Crystal record: LuAlBr2Cl4 (P1)

This crystal was built from YAlCl6 (C2) by replacing Y by Lu, then replacing 33.3% of the Cl by Br in an ordered pattern.

How was it computed?
We optimised the atoms and lattice with plane-wave HSE06+D3 in VASP. For comparison we relaxed it with r2SCAN+D3(BJ) (our DFT code) and the machine-learned potential PET-OMat-S+D3(BJ).

Computing times, on virtual CPUs of a shared AMD EPYC server
Method | k-points | One run
HSE06+D3 (VASP) | 2×2×2 | not given
r2SCAN+D3(BJ) (our DFT code) | 5×5×4 | 94 s on 1 CPU
HSE06+BSE (VASP) | 5×5×5 | not given
PET-OMat-S+D3(BJ) | n/a | under 1 s on 1 CPU
One run is the wall time to compute the 8-atom cell from scratch, at fixed geometry with those k-points, plus any analysis of its bands, orbitals and charges, which differs between methods. Semilocal runs correct the energies, forces and stresses of HSE06+D3 (VASP) for a coarse k-mesh, and a single run's time leaves them out. The time of a method with +BSE in its name includes its semilocal bands and screening, but not the run whose gap it borrows.

The formation energy's elemental references include the Br2 molecule. HSE06+D3 (VASP): In tests on layered crystals, this functional mostly had a layer's own lattice within 1%, but put the layers 2 to 3% too far apart. The HSE06+D3 k-mesh is coarse, which can put its gap about 0.1 eV off.

What does the calculation predict?
Band gap (eV): HSE06+D3 gives 5.49, r2SCAN+D3(BJ) gives 4.74
Formation energy (eV/atom): r2SCAN+D3(BJ) gives −2.091, PET-OMat-S+D3(BJ) gives −2.047
Volume per atom (Å³): HSE06+D3 gives 28.22, r2SCAN+D3(BJ) gives 26.96, PET-OMat-S+D3(BJ) gives 26.81
Bulk modulus (GPa): PET-OMat-S+D3(BJ) gives 17

In HSE06+D3 the gap is nearly direct; the valence edge is mainly Br p; the conduction edge is mainly Lu d and Al s.

What is known of its stability?
At 0 K, HSE06+D3 finds no imaginary vibration at the zone centre.

Where are the atoms?
The crystal is triclinic (P1). Its primitive cell in POSCAR format:
LuAlBr2Cl4
1.0
3.206 -5.6064 -0.0666
3.2659 5.6411 0.0359
-2.2064 0.0412 6.2131
Al Cl Br Lu
1 4 2 1
Direct
0.668 0.3319 0.0003
0.0302 0.3856 0.2169
0.8822 0.5631 0.7879
0.4449 0.1138 0.2149
0.2931 0.2552 0.7838
0.5858 0.9494 0.7478
0.7661 0.7237 0.2503
0.0058 0.0012 0.9981